Relaxed structures: Ga3AlNAs3

In Ga3AlNAs3, every N atom was replaced by P or Sb. Each began in the structure of Ga3AlNAs3, and the atoms and the lattice relaxed within its symmetry.

Ga3AlNAs3 (Pmm2), relaxed in LDA (VASP):
{"group": "Pmm2", "cell": {"a": 3.748, "b": 3.809, "c": 10.424}, "sites": [["Al", "1a", 0, 0, 0.9544], ["As", "1b", 0, 0.5, 0.0946], ["As", "1b", 0, 0.5, 0.6525], ["As", "1c", 0.5, 0, 0.3733], ["Ga", "1a", 0, 0, 0.5143], ["Ga", "1d", 0.5, 0.5, 0.2337], ["Ga", "1d", 0.5, 0.5, 0.7941], ["N", "1c", 0.5, 0, 0.883]]}

Ga3AlSbAs3 (Pmm2), relaxed in r2SCAN (our DFT code):
{"group": "Pmm2", "cell": {"a": 4.095, "b": 4.096, "c": 11.589}, "sites": [["Al", "1a", 0, 0, 0.9855], ["As", "1b", 0, 0.5, 0.6246], ["As", "1c", 0.5, 0, 0.3847], ["As", "1c", 0.5, 0, 0.8655], ["Ga", "1a", 0, 0, 0.5047], ["Ga", "1d", 0.5, 0.5, 0.2645], ["Ga", "1d", 0.5, 0.5, 0.7445], ["Sb", "1b", 0, 0.5, 0.1261]]}

Ga3AlSbAs3 (Pmm2), relaxed in PBEsol (our DFT code):
{"group": "Pmm2", "cell": {"a": 4.088, "b": 4.088, "c": 11.569}, "sites": [["Al", "1a", 0, 0, 0.0145], ["As", "1b", 0, 0.5, 0.1347], ["As", "1b", 0, 0.5, 0.6154], ["As", "1c", 0.5, 0, 0.3754], ["Ga", "1a", 0, 0, 0.4953], ["Ga", "1d", 0.5, 0.5, 0.2555], ["Ga", "1d", 0.5, 0.5, 0.7354], ["Sb", "1c", 0.5, 0, 0.8737]]}

Ga3AlSbAs3 (Pmm2), relaxed in LDA (VASP):
{"group": "Pmm2", "cell": {"a": 4.056, "b": 4.058, "c": 11.486}, "sites": [["Al", "1a", 0, 0, 0.0147], ["As", "1b", 0, 0.5, 0.1354], ["As", "1b", 0, 0.5, 0.6151], ["As", "1c", 0.5, 0, 0.3756], ["Ga", "1a", 0, 0, 0.4953], ["Ga", "1d", 0.5, 0.5, 0.256], ["Ga", "1d", 0.5, 0.5, 0.7349], ["Sb", "1c", 0.5, 0, 0.873]]}

Ga3AlSbAs3 (Pmm2), relaxed in HSE06 (our DFT code):
{"group": "Pmm2", "cell": {"a": 4.102, "b": 4.103, "c": 11.61}, "sites": [["Al", "1a", 0, 0, 0.9858], ["As", "1b", 0, 0.5, 0.6248], ["As", "1c", 0.5, 0, 0.3843], ["As", "1c", 0.5, 0, 0.866], ["Ga", "1a", 0, 0, 0.5046], ["Ga", "1d", 0.5, 0.5, 0.264], ["Ga", "1d", 0.5, 0.5, 0.7449], ["Sb", "1b", 0, 0.5, 0.1257]]}
